Relaxed structures: Rh4Ni3PtGe4

Hydrostatic pressure was applied to Rh4Ni3PtGe4. The atoms and the lattice relaxed at each pressure.

Rh4Ni3PtGe4 (P-43m), relaxed in r2SCAN+SOC:
{"group": "P-43m", "cell": {"a": 5.615}, "sites": [["Ge", "4e", 0.2456, 0.2456, 0.7544], ["Ni", "3d", 0, 0, 0.5], ["Pt", "1b", 0.5, 0.5, 0.5], ["Rh", "1a", 0, 0, 0], ["Rh", "3c", 0, 0.5, 0.5]]}

Rh4Ni3PtGe4 (P-43m), at 3 GPa, relaxed in r2SCAN:
{"group": "P-43m", "cell": {"a": 5.587}, "sites": [["Ge", "4e", 0.2454, 0.2454, 0.7546], ["Ni", "3d", 0, 0, 0.5], ["Pt", "1b", 0.5, 0.5, 0.5], ["Rh", "1a", 0, 0, 0], ["Rh", "3c", 0, 0.5, 0.5]]}

Rh4Ni3PtGe4 (P-43m), at 3 GPa, relaxed in PBEsol:
{"group": "P-43m", "cell": {"a": 5.566}, "sites": [["Ge", "4e", 0.2453, 0.2453, 0.7547], ["Ni", "3d", 0, 0, 0.5], ["Pt", "1b", 0.5, 0.5, 0.5], ["Rh", "1a", 0, 0, 0], ["Rh", "3c", 0, 0.5, 0.5]]}

Rh4Ni3PtGe4 (P-43m), at 3 GPa, relaxed in r2SCAN+SOC:
{"group": "P-43m", "cell": {"a": 5.586}, "sites": [["Ge", "4e", 0.2455, 0.2455, 0.7545], ["Ni", "3d", 0, 0, 0.5], ["Pt", "1b", 0.5, 0.5, 0.5], ["Rh", "1a", 0, 0, 0], ["Rh", "3c", 0, 0.5, 0.5]]}

Rh4Ni3PtGe4 (P-43m), at 3 GPa, relaxed in HSE06:
{"group": "P-43m", "cell": {"a": 5.569}, "sites": [["Ge", "4e", 0.2456, 0.2456, 0.7544], ["Ni", "3d", 0, 0, 0.5], ["Pt", "1b", 0.5, 0.5, 0.5], ["Rh", "1a", 0, 0, 0], ["Rh", "3c", 0, 0.5, 0.5]]}

Rh4Ni3PtGe4 (P-43m), at 6 GPa, relaxed in r2SCAN:
{"group": "P-43m", "cell": {"a": 5.56}, "sites": [["Ge", "4e", 0.2453, 0.2453, 0.7547], ["Ni", "3d", 0, 0, 0.5], ["Pt", "1b", 0.5, 0.5, 0.5], ["Rh", "1a", 0, 0, 0], ["Rh", "3c", 0, 0.5, 0.5]]}

Rh4Ni3PtGe4 (P-43m), at 6 GPa, relaxed in PBEsol:
{"group": "P-43m", "cell": {"a": 5.54}, "sites": [["Ge", "4e", 0.2452, 0.2452, 0.7548], ["Ni", "3d", 0, 0, 0.5], ["Pt", "1b", 0.5, 0.5, 0.5], ["Rh", "1a", 0, 0, 0], ["Rh", "3c", 0, 0.5, 0.5]]}

Rh4Ni3PtGe4 (P-43m), at 6 GPa, relaxed in r2SCAN+SOC:
{"group": "P-43m", "cell": {"a": 5.56}, "sites": [["Ge", "4e", 0.2453, 0.2453, 0.7547], ["Ni", "3d", 0, 0, 0.5], ["Pt", "1b", 0.5, 0.5, 0.5], ["Rh", "1a", 0, 0, 0], ["Rh", "3c", 0, 0.5, 0.5]]}

Rh4Ni3PtGe4 (P-43m), at 6 GPa, relaxed in HSE06:
{"group": "P-43m", "cell": {"a": 5.543}, "sites": [["Ge", "4e", 0.2454, 0.2454, 0.7546], ["Ni", "3d", 0, 0, 0.5], ["Pt", "1b", 0.5, 0.5, 0.5], ["Rh", "1a", 0, 0, 0], ["Rh", "3c", 0, 0.5, 0.5]]}

Rh4Ni3PtGe4 (P-43m), at 9 GPa, relaxed in r2SCAN:
{"group": "P-43m", "cell": {"a": 5.536}, "sites": [["Ge", "4e", 0.2452, 0.2452, 0.7548], ["Ni", "3d", 0, 0, 0.5], ["Pt", "1b", 0.5, 0.5, 0.5], ["Rh", "1a", 0, 0, 0], ["Rh", "3c", 0, 0.5, 0.5]]}

Rh4Ni3PtGe4 (P-43m), at 9 GPa, relaxed in PBEsol:
{"group": "P-43m", "cell": {"a": 5.516}, "sites": [["Ge", "4e", 0.2451, 0.2451, 0.7549], ["Ni", "3d", 0, 0, 0.5], ["Pt", "1b", 0.5, 0.5, 0.5], ["Rh", "1a", 0, 0, 0], ["Rh", "3c", 0, 0.5, 0.5]]}

Rh4Ni3PtGe4 (P-43m), at 9 GPa, relaxed in r2SCAN+SOC:
{"group": "P-43m", "cell": {"a": 5.535}, "sites": [["Ge", "4e", 0.2452, 0.2452, 0.7548], ["Ni", "3d", 0, 0, 0.5], ["Pt", "1b", 0.5, 0.5, 0.5], ["Rh", "1a", 0, 0, 0], ["Rh", "3c", 0, 0.5, 0.5]]}

Rh4Ni3PtGe4 (P-43m), at 9 GPa, relaxed in HSE06:
{"group": "P-43m", "cell": {"a": 5.519}, "sites": [["Ge", "4e", 0.2453, 0.2453, 0.7547], ["Ni", "3d", 0, 0, 0.5], ["Pt", "1b", 0.5, 0.5, 0.5], ["Rh", "1a", 0, 0, 0], ["Rh", "3c", 0, 0.5, 0.5]]}

Rh4Ni3PtGe4 (P-43m), at 12 GPa, relaxed in r2SCAN:
{"group": "P-43m", "cell": {"a": 5.512}, "sites": [["Ge", "4e", 0.2451, 0.2451, 0.7549], ["Ni", "3d", 0, 0, 0.5], ["Pt", "1b", 0.5, 0.5, 0.5], ["Rh", "1a", 0, 0, 0], ["Rh", "3c", 0, 0.5, 0.5]]}

Rh4Ni3PtGe4 (P-43m), at 12 GPa, relaxed in PBEsol:
{"group": "P-43m", "cell": {"a": 5.494}, "sites": [["Ge", "4e", 0.2449, 0.2449, 0.7551], ["Ni", "3d", 0, 0, 0.5], ["Pt", "1b", 0.5, 0.5, 0.5], ["Rh", "1a", 0, 0, 0], ["Rh", "3c", 0, 0.5, 0.5]]}

Rh4Ni3PtGe4 (P-43m), at 12 GPa, relaxed in r2SCAN+SOC:
{"group": "P-43m", "cell": {"a": 5.512}, "sites": [["Ge", "4e", 0.2451, 0.2451, 0.7549], ["Ni", "3d", 0, 0, 0.5], ["Pt", "1b", 0.5, 0.5, 0.5], ["Rh", "1a", 0, 0, 0], ["Rh", "3c", 0, 0.5, 0.5]]}

Rh4Ni3PtGe4 (P-43m), at 12 GPa, relaxed in HSE06:
{"group": "P-43m", "cell": {"a": 5.496}, "sites": [["Ge", "4e", 0.2451, 0.2451, 0.7549], ["Ni", "3d", 0, 0, 0.5], ["Pt", "1b", 0.5, 0.5, 0.5], ["Rh", "1a", 0, 0, 0], ["Rh", "3c", 0, 0.5, 0.5]]}
